Relaxed structures: CdGa2Te4

In CdGa2Te4, every Ga atom was replaced by Al or In. Each began in the structure of CdGa2Te4, and the atoms and the lattice relaxed within its symmetry.

CdGa2Te4 (I-4), relaxed in PBE+D3(BJ) (SIESTA):
{"group": "I-4", "cell": {"a": 6.145, "c": 11.923}, "sites": [["Cd", "2a", 0, 0, 0], ["Ga", "2b", 0, 0, 0.5], ["Ga", "2d", 0, 0.5, 0.75], ["Te", "8g", 0.2173, 0.7436, 0.359]]}

CdAl2Te4 (I-4), relaxed in PBE (VASP):
{"group": "I-4", "cell": {"a": 6.287, "c": 11.95}, "sites": [["Al", "2b", 0, 0, 0.5], ["Al", "2d", 0, 0.5, 0.75], ["Cd", "2a", 0, 0, 0], ["Te", "8g", 0.2273, 0.7571, 0.3626]]}

CdAl2Te4 (I-4), relaxed in PBE+D3(BJ) (SIESTA):
{"group": "I-4", "cell": {"a": 6.157, "c": 11.837}, "sites": [["Al", "2b", 0, 0, 0.5], ["Al", "2d", 0, 0.5, 0.75], ["Cd", "2a", 0, 0, 0], ["Te", "8g", 0.2193, 0.7481, 0.3595]]}

CdIn2Te4 (I-4), relaxed in PBE (VASP):
{"group": "I-4", "cell": {"a": 6.407, "c": 12.699}, "sites": [["Cd", "2a", 0, 0, 0], ["In", "2b", 0, 0, 0.5], ["In", "2d", 0, 0.5, 0.75], ["Te", "8g", 0.2255, 0.73, 0.3631]]}

CdIn2Te4 (I-4), relaxed in PBE+D3(BJ) (SIESTA):
{"group": "I-4", "cell": {"a": 6.27, "c": 12.536}, "sites": [["Cd", "2a", 0, 0, 0], ["In", "2b", 0, 0, 0.5], ["In", "2d", 0, 0.5, 0.75], ["Te", "8g", 0.2161, 0.7197, 0.3595]]}

CdIn2Te4 (I-4), held on the lattice of CdGa2Te4, relaxed in PBE (VASP):
{"group": "I-4", "cell": {"a": 6.265, "c": 12.007}, "sites": [["Cd", "2a", 0, 0, 0], ["In", "2b", 0, 0, 0.5], ["In", "2d", 0, 0.5, 0.75], ["Te", "8g", 0.216, 0.7191, 0.3578]]}

CdIn2Te4 (I-4), held on the lattice of CdGa2Te4, relaxed in PBE+D3(BJ) (SIESTA):
{"group": "I-4", "cell": {"a": 6.144, "c": 11.93}, "sites": [["Cd", "2a", 0, 0, 0], ["In", "2b", 0, 0, 0.5], ["In", "2d", 0, 0.5, 0.75], ["Te", "8g", 0.21, 0.7122, 0.356]]}
